Crystal record: CsK3Au2P2 (Pm)

CsK3Au2P2 was built from CsK3Au2As2 (Pm) by replacing As by P.

Structure relaxed by r2SCAN in our DFT code. Also run on that structure: the hybrid HSE06 (VASP) and TASK (GPAW). Relaxed separately: PBEsol (our DFT code).

Computing times, on virtual CPUs of a shared AMD EPYC server
Method | k-points | One run
r2SCAN (our DFT code) | 5×4×4 | 90 s on 1 CPU
PBEsol (our DFT code) | 5×4×4 | 55 s on 1 CPU
r2SCAN+D3(BJ)-ATM (our DFT code) | 5×4×4 | 54 s on 1 CPU
TASK (GPAW) | 5×4×4 | not given
r2SCAN50 (our DFT code) | 3×3×3 | 3.1 min on 1 CPU
HSE06 (VASP) | 3×3×3 | not given
One run is the wall time to compute the 8-atom cell from scratch, at fixed geometry with those k-points, plus any analysis of its bands, orbitals and charges, which differs between methods.

The formation energy's elemental references include orthorhombic P. TASK is a meta-GGA for band gaps, whose exchange depends strongly on the kinetic energy density, with LDA correlation.

Band gap (eV): r2SCAN gives 1.09, HSE06 gives 1.46, PBEsol gives 0.81, TASK gives 1.69
Formation energy (eV/atom): r2SCAN gives −0.576, PBEsol gives −0.458
Volume per atom (Å³): r2SCAN gives 30.10, PBEsol gives 29.06
Bulk modulus (GPa): PBEsol gives 23
Harmonic-mean electron mass (m_e): r2SCAN gives 0.365, PBEsol gives 0.328, TASK gives 0.413
Harmonic-mean hole mass (m_e): PBEsol gives 2.40
Shear modulus (GPa): PBEsol gives 9
Debye temperature from elasticity (K): PBEsol gives 143

In r2SCAN the gap is direct. r2SCAN50 typically makes a semiconductor's gap 2.2 eV too wide. The hybrid r2SCAN50 in our DFT code disagrees on the band gap, giving 3.45 eV. The machine-learned potential MACE-MPA-0 has no result, as it relaxes the crystal to another structure.

At 0 K, r2SCAN finds no imaginary vibration at the zone centre.

The crystal is monoclinic (Pm). Its primitive cell in POSCAR format:
CsK3Au2P2
1.0
6.1749 0 -0.043
0 6.3466 0
-1.878 0 6.1574
K P Cs Au
3 2 1 2
Direct
0.6659 0 0.3338
0.9383 0.5 0.6541
0.288 0.5 0.3188
0.2578 0 0.5675
0.7039 0.5 0.0788
0.0147 0 0.0012
0.4718 0.2539 0.8235
0.4718 0.7461 0.8235